Crystal record: SrZrNi4P4 (C2/m)

The starting structure is that of NdNi2P2 (I4/mmm), with Nd replaced by equal parts of Sr and Zr in one ordered arrangement.

How was it computed?
The geometry is from PBEsol (420 eV cutoff) under symmetry constraints. Values from the machine-learned potential SevenNet-l3i5 follow a separate relaxation.

Computing times, on virtual CPUs of a shared Intel Xeon (Granite Rapids) server
Method | k-points | One run
PBEsol | 9×9×5 | 57 s on 1 CPU
r2SCAN | 9×9×5 | 7.6 min on 1 CPU
SevenNet-l3i5 | n/a | under 1 s on 1 CPU
One run is the wall time to compute the 10-atom cell from scratch, at fixed geometry with those k-points, plus any analysis of its bands, orbitals and charges, which differs between methods.

The density of states is a broadened average over interpolated bands, and can be 20% or more from the value at the Fermi level itself. The properties listed below are for a state with no moment on Ni. The formation energy's elemental references include orthorhombic P. The k-mesh alone can make changes of about 3% in the density of states, so its trend here is hardly resolved.

Where are the atoms?
The crystal is monoclinic (C2/m). Its primitive cell in fractional coordinates:
a, b, c = 5.388, 5.388, 7.677 Å; α, β, γ = 110.66°, 110.66°, 41.4°
P 0.6276 0.6276 0.8071
P 0.3818 0.3818 0.6819
P 0.6182 0.6182 0.3181
P 0.3724 0.3724 0.1929
Ni 0.2486 0.2486 0.8645
Ni 0.7506 0.7506 0.6191
Ni 0.2494 0.2494 0.3809
Ni 0.7514 0.7514 0.1355
Sr 0 0 0
Zr 0 0 0.5

What does the calculation predict?
Formation energy (eV/atom): PBEsol gives −0.920, SevenNet-l3i5 gives −0.838
Volume per atom (Å³): PBEsol gives 13.65, SevenNet-l3i5 gives 14.31
Bulk modulus (GPa): PBEsol gives 156, SevenNet-l3i5 gives 127
Density of states at E_F (states/eV per atom): PBEsol gives 0.33
Shear modulus (GPa): PBEsol gives 89, SevenNet-l3i5 gives 48
Highest phonon at Γ (cm⁻¹): PBEsol gives 418, SevenNet-l3i5 gives 412

It has no band gap in PBEsol, and the states at the Fermi level are mainly Ni d.

What is known of its stability?
At 0 K, PBEsol finds no imaginary vibration at the zone centre.